Computed properties of ZrRhAs (Pnma)

The starting structure is a calculated one from the Open Quantum Materials Database.

Method
The geometry is from r2SCAN (our DFT code, 500 eV cutoff) under symmetry constraints. Values from PBEsol (our DFT code), the machine-learned potential PET-OMAD-S and the hybrid HSE06 (our DFT code) follow a separate relaxation.

Computing times, on virtual CPUs of a shared AMD EPYC server
Method | k-points | One run
r2SCAN (our DFT code) | 5×8×4 | 71 s on 1 CPU
r2SCAN (VASP) | 5×8×4 | not given
PBEsol (our DFT code) | 5×8×4 | 47 s on 1 CPU
LAK (VASP) | 5×8×4 | not given
v2-sregTM (VASP) | 5×8×4 | not given
HSE06 (our DFT code) | 5×8×4 | 63 s on 8 CPUs
HISS (our DFT code) | 5×8×4 | 66 s on 8 CPUs
PET-OMAD-S | n/a | under 1 s on 1 CPU
PBEsol+DMFT (w2dynamics) | 10×6×4 | not given
One run is the wall time to compute the 12-atom cell from scratch, at fixed geometry with those k-points, plus any analysis of its bands, orbitals and charges, which differs between methods. DMFT's k-points and times are for primitive cells, which can have fewer atoms, and one run covers its bands and all the iterations of its loop.

HSE06 tends to make a metal's bands too wide and its moments too large, so a GGA is often nearer to measurement. The density of states is a broadened average over interpolated bands, and can be 20% or more from the value at the Fermi level itself. A review of the runs doubts the density of states, as the average over energy may be far from the value at the Fermi level itself, and can even change the other way.

Properties
Property | Method and value
Formation energy (eV/atom) | r2SCAN gives −1.174, PBEsol gives −1.137, PET-OMAD-S gives −1.127, HSE06 gives −1.338
Bulk modulus (GPa) | PBEsol gives 196, PET-OMAD-S gives 179, HSE06 gives 197
Density of states within 0.4 eV of E_F (states/eV per atom) | r2SCAN gives 0.26, PBEsol gives 0.30, HSE06 gives 0.15
Shear modulus (GPa) | PBEsol gives 95, PET-OMAD-S gives 81, HSE06 gives 98

With 6×10×5 k-points in place of 5×8×4, r2SCAN gives a density of states within 0.4 eV of E_F of 0.29 states/eV per atom.

Stability
At 0 K, PBEsol finds no imaginary vibration at the zone centre.

Structure
{"space_group": "Pnma (No. 62)", "abc_angstrom": [6.651, 3.928, 7.583], "angles": [90, 90, 90], "sites": [["As", "4c", 0.2561, 0.25, 0.1207], ["Zr", "4c", 0.0277, 0.25, 0.8149], ["Rh", "4c", 0.1414, 0.25, 0.4366]]}